Relaxed structures: NaYF4

In NaYF4, every Na atom was replaced by Li or K. Each began in the structure of NaYF4, and the atoms and the lattice relaxed within its symmetry.

NaYF4 (R-3m), relaxed in PBE (Quantum ESPRESSO):
{"group": "R-3m", "cell": {"a": 3.954, "c": 19.23}, "sites": [["F", "6c", 0, 0, 0.1397], ["F", "6c", 0, 0, 0.3879], ["Na", "3a", 0, 0, 0], ["Y", "3b", 0, 0, 0.5]]}
